Relaxed structures: ZrTi2PtSi4

A uniaxial stress strained ZrTi2PtSi4 along [010]. Positive strain is tensile. Indices refer to the conventional cell of the ordered crystal (Pm). The atoms and the rest of the lattice relaxed, so that the only stress is the imposed one.

ZrTi2PtSi4 (Pm), -1.5% uniaxial strain along [010], relaxed in PBE (VASP):
{"group": "Pm", "cell": {"a": 5.281, "b": 3.684, "c": 6.474, "beta": 97.65}, "sites": [["Pt", "1a", 0.8019, 0, 0.8519], ["Si", "1a", 0.1662, 0, 0.4517], ["Si", "1a", 0.2944, 0, 0.889], ["Si", "1b", 0.6118, 0.5, 0.0536], ["Si", "1b", 0.9229, 0.5, 0.6027], ["Ti", "1a", 0.6432, 0, 0.3529], ["Ti", "1b", 0.4297, 0.5, 0.6492], ["Zr", "1b", 0.1299, 0.5, 0.1491]]}

ZrTi2PtSi4 (Pm), +1.5% uniaxial strain along [010], relaxed in PBE (VASP):
{"group": "Pm", "cell": {"a": 5.268, "b": 3.796, "c": 6.314, "beta": 97.2}, "sites": [["Pt", "1a", 0.7972, 0, 0.8516], ["Si", "1a", 0.1689, 0, 0.4531], ["Si", "1a", 0.2963, 0, 0.8914], ["Si", "1b", 0.6135, 0.5, 0.0528], ["Si", "1b", 0.9206, 0.5, 0.6038], ["Ti", "1a", 0.6462, 0, 0.3494], ["Ti", "1b", 0.4269, 0.5, 0.6484], ["Zr", "1b", 0.1303, 0.5, 0.1495]]}

ZrTi2PtSi4 (Pm), +3% uniaxial strain along [010], relaxed in PBE (VASP):
{"group": "Pm", "cell": {"a": 5.261, "b": 3.852, "c": 6.247, "beta": 97.05}, "sites": [["Pt", "1a", 0.7948, 0, 0.8517], ["Si", "1a", 0.1701, 0, 0.4533], ["Si", "1a", 0.2974, 0, 0.8924], ["Si", "1b", 0.6144, 0.5, 0.0527], ["Si", "1b", 0.9196, 0.5, 0.6049], ["Ti", "1a", 0.6477, 0, 0.3477], ["Ti", "1b", 0.4253, 0.5, 0.6478], ["Zr", "1b", 0.1306, 0.5, 0.1493]]}

ZrTi2PtSi4 (Pm), +3% uniaxial strain along [010], other dimensions held, relaxed in PBE (VASP):
{"group": "Pm", "cell": {"a": 5.275, "b": 3.852, "c": 6.39, "beta": 97.43}, "sites": [["Pt", "1a", 0.7967, 0, 0.8518], ["Si", "1a", 0.1686, 0, 0.4516], ["Si", "1a", 0.2969, 0, 0.8923], ["Si", "1b", 0.6159, 0.5, 0.0521], ["Si", "1b", 0.9188, 0.5, 0.6049], ["Ti", "1a", 0.6461, 0, 0.349], ["Ti", "1b", 0.4249, 0.5, 0.6493], ["Zr", "1b", 0.1322, 0.5, 0.1489]]}
